Relaxed structures: MgAu7Al2

Films of MgAu7Al2 with (110) faces were cut to different thicknesses. Each has the bulk's composition, and bare surfaces. Indices refer to the conventional cell of the ordered crystal (Fmmm). On the tetragonal axes of the simpler crystal in which Mg and Al aren't told apart, (110) is of the type {100}. The in-plane lattice was held at the bulk's, and all atoms relaxed.

MgAu7Al2 (I4/mmm), relaxed in PBEsol:
{"group": "I4/mmm", "cell": {"a": 4.258, "c": 19.442}, "sites": [["Al", "4e", 0, 0, 0.3266], ["Au", "2b", 0, 0, 0.5], ["Au", "4d", 0, 0.5, 0.25], ["Au", "8g", 0, 0.5, 0.0989], ["Mg", "2a", 0, 0, 0]]}

The (110) surface of MgAu7Al2 (I4/mmm), 4.3 Å film, relaxed in r2SCAN:
20
Lattice="4.2861 0 0 0 19.5552 0 0 0 15.1278" pbc="T T F"
Au 4.275 8.319 5.833
Au 4.275 11.236 5.833
Au 2.131 0 6.047
Au 4.275 1.628 6.21
Au 4.275 17.927 6.21
Mg 2.131 9.778 6.743
Al 2.131 2.76 7.171
Au 4.275 4.157 7.244
Au 4.275 15.398 7.244
Al 2.131 16.795 7.171
Au 2.131 5.621 7.884
Au 2.131 13.935 7.884
Al 4.275 7.018 7.957
Al 4.275 12.538 7.957
Mg 4.275 0 8.385
Au 2.131 8.15 8.918
Au 2.131 11.406 8.918
Au 4.275 9.778 9.08
Au 2.131 1.458 9.295
Au 2.131 18.097 9.295

The (110) surface of MgAu7Al2 (I4/mmm), 4.3 Å film, relaxed in PBEsol:
20
Lattice="4.2575 0 0 0 19.4449 0 0 0 15.1278" pbc="T T F"
Au 4.246 8.282 5.835
Au 4.246 11.163 5.835
Au 2.117 0 6.121
Au 4.246 1.624 6.21
Au 4.246 17.821 6.21
Mg 2.117 9.722 6.735
Al 2.117 2.746 7.177
Au 4.246 4.146 7.218
Au 4.246 15.298 7.218
Al 2.117 16.699 7.177
Au 2.117 5.576 7.91
Au 2.117 13.869 7.91
Al 4.246 6.976 7.951
Al 4.246 12.469 7.951
Mg 4.246 0 8.393
Au 2.117 8.099 8.918
Au 2.117 11.346 8.918
Au 4.246 9.722 9.007
Au 2.117 1.44 9.293
Au 2.117 18.005 9.293

The (110) surface of MgAu7Al2 (I4/mmm), 6.4 Å film, relaxed in r2SCAN:
30
Lattice="4.2861 0 0 0 19.5552 0 0 0 17.2555" pbc="T T F"
Au 4.271 1.968 6.532
Al 2.128 3.427 6.451
Au 4.271 4.879 6.494
Au 4.271 7.798 6.5
Au 4.271 11.758 6.5
Au 4.271 14.676 6.494
Al 2.128 16.128 6.451
Au 4.271 17.588 6.532
Mg 2.128 9.778 6.556
Au 2.128 0 6.695
Mg 4.271 0 8.628
Au 2.128 2.066 8.628
Au 2.128 4.931 8.628
Al 4.271 6.364 8.628
Au 2.128 7.834 8.628
Au 4.271 9.778 8.628
Au 2.128 11.721 8.628
Al 4.271 13.191 8.628
Au 2.128 14.624 8.628
Au 2.128 17.489 8.628
Au 2.128 0 10.561
Au 4.271 1.968 10.723
Mg 2.128 9.778 10.7
Au 4.271 17.588 10.723
Al 2.128 3.427 10.805
Au 4.271 4.879 10.762
Au 4.271 7.798 10.755
Au 4.271 11.758 10.755
Au 4.271 14.676 10.762
Al 2.128 16.128 10.805

The (110) surface of MgAu7Al2 (I4/mmm), 6.4 Å film, relaxed in PBEsol:
30
Lattice="4.2575 0 0 0 19.4449 0 0 0 17.2555" pbc="T T F"
Al 2.113 3.398 6.436
Al 2.113 16.047 6.436
Au 4.242 4.85 6.494
Au 4.242 7.748 6.547
Au 4.242 11.697 6.547
Au 4.242 14.595 6.494
Au 4.242 1.949 6.57
Mg 2.113 9.722 6.557
Au 4.242 17.495 6.57
Au 2.113 0 6.696
Mg 4.242 0 8.628
Au 2.113 2.047 8.628
Au 2.113 4.879 8.628
Al 4.242 6.298 8.628
Au 2.113 7.78 8.628
Au 4.242 9.722 8.628
Au 2.113 11.665 8.628
Al 4.242 13.147 8.628
Au 2.113 14.566 8.628
Au 2.113 17.398 8.628
Au 2.113 0 10.559
Au 4.242 1.949 10.685
Au 4.242 7.748 10.709
Mg 2.113 9.722 10.698
Au 4.242 11.697 10.709
Au 4.242 17.495 10.685
Al 2.113 3.398 10.819
Au 4.242 4.85 10.761
Au 4.242 14.595 10.761
Al 2.113 16.047 10.819

The (110) surface of MgAu7Al2 (I4/mmm), 8.5 Å film, relaxed in r2SCAN:
40
Lattice="4.2861 0 0 0 19.5552 0 0 0 19.3833" pbc="T T F"
Au 4.267 1.896 6.399
Al 2.124 3.31 6.389
Al 2.124 16.245 6.389
Au 4.267 17.659 6.399
Au 2.124 0 6.6
Au 4.267 4.767 6.552
Au 4.267 7.915 6.577
Au 4.267 11.64 6.577
Au 4.267 14.788 6.552
Mg 2.124 9.778 6.718
Mg 4.267 0 8.526
Au 2.124 2.023 8.611
Au 2.124 4.881 8.588
Al 4.267 6.338 8.586
Al 4.267 13.217 8.586
Au 2.124 14.674 8.588
Au 2.124 17.533 8.611
Au 2.124 7.802 8.767
Au 4.267 9.778 8.788
Au 2.124 11.753 8.767
Au 2.124 0 10.595
Au 4.267 1.976 10.616
Au 4.267 17.58 10.616
Al 2.124 3.44 10.797
Au 4.267 4.896 10.796
Au 4.267 7.755 10.773
Au 4.267 11.8 10.773
Au 4.267 14.659 10.796
Al 2.124 16.116 10.797
Mg 2.124 9.778 10.858
Mg 4.267 0 12.665
Au 2.124 1.862 12.807
Au 2.124 5.011 12.831
Au 4.267 9.778 12.783
Au 2.124 14.544 12.831
Au 2.124 17.693 12.807
Al 4.267 6.467 12.994
Au 2.124 7.882 12.985
Au 2.124 11.673 12.985
Al 4.267 13.088 12.994

The (110) surface of MgAu7Al2 (I4/mmm), 8.5 Å film, relaxed in PBEsol:
40
Lattice="4.2575 0 0 0 19.4449 0 0 0 19.3833" pbc="T T F"
Al 2.11 3.304 6.391
Al 2.11 16.141 6.391
Au 4.238 1.901 6.487
Au 4.238 4.773 6.547
Au 4.238 14.672 6.547
Au 4.238 17.544 6.487
Au 2.11 0 6.63
Au 4.238 7.81 6.609
Au 4.238 11.635 6.609
Mg 2.11 9.722 6.709
Mg 4.238 0 8.566
Au 2.11 2 8.624
Au 2.11 4.847 8.585
Al 4.238 6.289 8.615
Al 4.238 13.156 8.615
Au 2.11 14.598 8.585
Au 2.11 17.445 8.624
Au 4.238 9.722 8.734
Au 2.11 7.759 8.762
Au 2.11 11.686 8.762
Au 2.11 0 10.649
Au 4.238 1.963 10.621
Au 4.238 17.482 10.621
Al 2.11 3.434 10.768
Au 4.238 4.875 10.799
Au 4.238 7.722 10.759
Mg 2.11 9.722 10.817
Au 4.238 11.722 10.759
Au 4.238 14.57 10.799
Al 2.11 16.011 10.768
Mg 4.238 0 12.675
Au 2.11 1.912 12.774
Au 2.11 4.949 12.836
Au 4.238 9.722 12.753
Au 2.11 14.495 12.836
Au 2.11 17.533 12.774
Au 2.11 7.822 12.896
Au 2.11 11.623 12.896
Al 4.238 6.419 12.992
Al 4.238 13.026 12.992
